Relaxed structures: SrS

Shear strain was applied to SrS between [001] and [110]. The strain is the decrease of the right angle between them, in hundredths of a radian. Only the atoms relaxed in the strained cells.

SrS (Fm-3m), relaxed in PBE+D3 (VASP):
{"group": "Fm-3m", "cell": {"a": 6.017}, "sites": [["S", "4b", 0, 0, 0.5], ["Sr", "4a", 0, 0, 0]]}

SrS (Fm-3m), +1.5% shear strain between [001] and [110], relaxed in PBEsol (Quantum ESPRESSO):
{"group": "C2/m", "cell": {"a": 7.258, "b": 4.22, "c": 4.22, "beta": 124.69}, "sites": [["S", "2d", 0, 0.5, 0.5], ["Sr", "2a", 0, 0, 0]]}

SrS (Fm-3m), +1.5% shear strain between [001] and [110], relaxed in PBE+D3 (VASP):
{"group": "C2/m", "cell": {"a": 7.318, "b": 4.255, "c": 4.255, "beta": 124.69}, "sites": [["S", "2d", 0, 0.5, 0.5], ["Sr", "2a", 0, 0, 0]]}

SrS (Fm-3m), +1.5% shear strain between [001] and [110], relaxed in PBE (CP2K):
{"group": "C2/m", "cell": {"a": 7.384, "b": 4.293, "c": 4.294, "beta": 124.69}, "sites": [["S", "2d", 0, 0.5, 0.5], ["Sr", "2a", 0, 0, 0]]}

SrS (Fm-3m), +3% shear strain between [001] and [110], relaxed in PBEsol (Quantum ESPRESSO):
{"group": "C2/m", "cell": {"a": 7.206, "b": 4.22, "c": 4.221, "beta": 124.11}, "sites": [["S", "2d", 0, 0.5, 0.5], ["Sr", "2a", 0, 0, 0]]}

SrS (Fm-3m), +3% shear strain between [001] and [110], relaxed in PBE+D3 (VASP):
{"group": "C2/m", "cell": {"a": 7.266, "b": 4.255, "c": 4.255, "beta": 124.11}, "sites": [["S", "2d", 0, 0.5, 0.5], ["Sr", "2a", 0, 0, 0]]}

SrS (Fm-3m), +3% shear strain between [001] and [110], relaxed in PBE (CP2K):
{"group": "C2/m", "cell": {"a": 7.331, "b": 4.293, "c": 4.294, "beta": 124.11}, "sites": [["S", "2d", 0, 0.5, 0.5], ["Sr", "2a", 0, 0, 0]]}

SrS (Fm-3m), +4.5% shear strain between [001] and [110], relaxed in PBEsol (Quantum ESPRESSO):
{"group": "C2/m", "cell": {"a": 7.155, "b": 4.22, "c": 4.221, "beta": 123.54}, "sites": [["S", "2d", 0, 0.5, 0.5], ["Sr", "2a", 0, 0, 0]]}

SrS (Fm-3m), +4.5% shear strain between [001] and [110], relaxed in PBE+D3 (VASP):
{"group": "C2/m", "cell": {"a": 7.214, "b": 4.255, "c": 4.256, "beta": 123.54}, "sites": [["S", "2d", 0, 0.5, 0.5], ["Sr", "2a", 0, 0, 0]]}

SrS (Fm-3m), +4.5% shear strain between [001] and [110], relaxed in PBE (CP2K):
{"group": "C2/m", "cell": {"a": 7.279, "b": 4.293, "c": 4.295, "beta": 123.54}, "sites": [["S", "2d", 0, 0.5, 0.5], ["Sr", "2a", 0, 0, 0]]}
